Relaxed structures: Fe3Sn

Films of Fe3Sn with (10-10) faces were cut to different thicknesses. Each has the bulk's composition, and bare surfaces. The in-plane lattice was held at the bulk's, and all atoms relaxed.

The (10-10) surface of Fe3Sn (P63/mmc), 4.6 Å film, spin-polarized, relaxed in PBEsol:
8
Lattice="5.3521 0 0 0 4.2533 0 0 0 16.0902" pbc="T T F"
Sn 0 1.063 6.373
Fe 2.676 1.063 6.909
Fe 1.386 3.19 7.27
Fe 3.966 3.19 7.27
Fe 1.386 1.063 8.82
Fe 3.966 1.063 8.82
Fe 2.676 3.19 9.181
Sn 0 3.19 9.717

The (10-10) surface of Fe3Sn (P63/mmc), 9.3 Å film, spin-polarized, relaxed in PBEsol:
16
Lattice="5.3521 0 0 0 4.2533 0 0 0 20.7255" pbc="T T F"
Sn 0 1.063 6.396
Fe 2.676 1.063 6.801
Fe 1.486 3.19 7.335
Fe 3.866 3.19 7.335
Fe 1.421 1.063 8.778
Fe 3.931 1.063 8.778
Fe 2.676 3.19 9.465
Sn 0 3.19 9.577
Sn 2.676 1.063 11.148
Fe 0 1.063 11.26
Fe 1.255 3.19 11.947
Fe 4.097 3.19 11.947
Fe 1.19 1.063 13.391
Fe 4.162 1.063 13.391
Fe 0 3.19 13.925
Sn 2.676 3.19 14.329

The (10-10) surface of Fe3Sn (P63/mmc), 13.9 Å film, spin-polarized, relaxed in PBEsol:
24
Lattice="5.3521 0 0 0 4.2533 0 0 0 25.3608" pbc="T T F"
Sn 0 1.063 6.397
Fe 2.676 1.063 6.793
Fe 1.492 3.19 7.334
Fe 3.86 3.19 7.334
Fe 1.426 1.063 8.775
Fe 3.926 1.063 8.775
Fe 2.676 3.19 9.478
Sn 0 3.19 9.568
Sn 2.676 1.063 11.138
Fe 0 1.063 11.276
Fe 1.219 3.19 11.97
Fe 4.133 3.19 11.97
Fe 1.219 1.063 13.391
Fe 4.133 1.063 13.391
Fe 0 3.19 14.084
Sn 2.676 3.19 14.223
Sn 0 1.063 15.793
Fe 2.676 1.063 15.883
Fe 1.426 3.19 16.586
Fe 3.926 3.19 16.586
Fe 1.492 1.063 18.027
Fe 3.86 1.063 18.027
Fe 2.676 3.19 18.567
Sn 0 3.19 18.964
